Crystal record: Pb2ZrHfO6 (R3m)

Pb2ZrHfO6 was derived from Pb2ZrTiO6 (P4/mmm; itself made from PbTiO3 by substitution) by replacing Ti by Hf, then relaxing it anew from a structure of space group R3m.

We optimised the atoms and lattice with plane-wave PBE in Quantum ESPRESSO, keeping the symmetry. We then ran the hybrid HSE06@PBE (GPAW) on the result. For comparison we relaxed it with the machine-learned potential MACE-MPA-0.

Computing times, on virtual CPUs of a shared server
Method | k-points | One run
PBE (Quantum ESPRESSO) | 5×5×5 | 3.5 min on 2 CPUs
HSE06@PBE (GPAW) | 3×3×3 | not given
MACE-MPA-0 | n/a | under 1 s on 1 CPU
One run is the wall time to compute the 10-atom cell from scratch, at fixed geometry with those k-points, plus any analysis of its bands, orbitals and charges, which differs between methods.

The HSE06@PBE k-mesh misses a band edge, which was reached by a step of 0.85 eV along the PBE bands. Spin-orbit coupling is left out of the properties listed below, though the crystal holds Pb.

data_Pb2ZrHfO6
_symmetry_space_group_name_H-M 'R3m'
_symmetry_Int_Tables_number 160
_cell_length_a 5.914
_cell_length_b 5.914
_cell_length_c 14.752
_cell_angle_alpha 90
_cell_angle_beta 90
_cell_angle_gamma 120
loop_
_atom_site_label
_atom_site_fract_x
_atom_site_fract_y
_atom_site_fract_z
O1 0.1596 0.3192 0.0884
O2 0.0158 0.5079 0.2545
Hf1 0 0 0.4896
Zr1 0 0 0.9887
Pb1 0 0 0.2121
Pb2 0 0 0.7131

At 0 K, MACE-MPA-0 finds it unstable, with imaginary vibration at the zone centre (down to 57i cm⁻¹).

Band gap (eV): PBE gives 3.10, HSE06@PBE gives 4.43
Formation energy (eV/atom): PBE gives −2.525, MACE-MPA-0 gives −2.664
Volume per atom (Å³): PBE gives 14.90, MACE-MPA-0 gives 14.99
Bulk modulus (GPa): MACE-MPA-0 gives 126
Harmonic-mean electron mass (m_e): PBE gives 0.369

In PBE the gap is direct; the valence edge is mainly O p and Pb s; the conduction edge is mainly Pb p.